Relaxed structures: Cs2MgCdP2

In Cs2MgCdP2, every Cd atom was replaced by Zn, Sn or Pb. Each began in the structure of Cs2MgCdP2, and the atoms and the lattice relaxed within its symmetry.

Cs2MgCdP2 (P-4m2), relaxed in PBEsol (VASP):
{"group": "P-4m2", "cell": {"a": 4.466, "c": 8.542}, "sites": [["Cd", "1b", 0.5, 0.5, 0], ["Cs", "2g", 0, 0.5, 0.3518], ["Mg", "1a", 0, 0, 0], ["P", "2g", 0, 0.5, 0.8278]]}

Cs2MgZnP2 (P-4m2), relaxed in PBEsol (VASP):
{"group": "P-4m2", "cell": {"a": 4.32, "c": 8.672}, "sites": [["Cs", "2g", 0, 0.5, 0.3453], ["Mg", "1a", 0, 0, 0], ["P", "2g", 0, 0.5, 0.8397], ["Zn", "1b", 0.5, 0.5, 0]]}

Cs2MgSnP2 (P-4m2), relaxed in PBEsol (VASP):
{"group": "P-4m2", "cell": {"a": 4.634, "c": 11.65}, "sites": [["Cs", "2g", 0, 0.5, 0.2709], ["Mg", "1a", 0, 0, 0], ["P", "2g", 0, 0.5, 0.8876], ["Sn", "1b", 0.5, 0.5, 0]]}

Cs2MgPbP2 (P-4m2), relaxed in PBEsol (VASP):
{"group": "P-4m2", "cell": {"a": 4.908, "c": 7.853}, "sites": [["Cs", "2g", 0, 0.5, 0.3586], ["Mg", "1a", 0, 0, 0], ["P", "2g", 0, 0.5, 0.8303], ["Pb", "1b", 0.5, 0.5, 0]]}

Cs2MgPbP2 (P-4m2), held on the lattice of Cs2MgCdP2, relaxed in r2SCAN (VASP):
{"group": "P-4m2", "cell": {"a": 4.522, "c": 8.683}, "sites": [["Cs", "2g", 0, 0.5, 0.3675], ["Mg", "1a", 0, 0, 0], ["P", "2g", 0, 0.5, 0.8098], ["Pb", "1b", 0.5, 0.5, 0]]}

Cs2MgPbP2 (P-4m2), held on the lattice of Cs2MgCdP2, relaxed in PBEsol (VASP):
{"group": "P-4m2", "cell": {"a": 4.467, "c": 8.536}, "sites": [["Cs", "2g", 0, 0.5, 0.3674], ["Mg", "1a", 0, 0, 0], ["P", "2g", 0, 0.5, 0.806], ["Pb", "1b", 0.5, 0.5, 0]]}
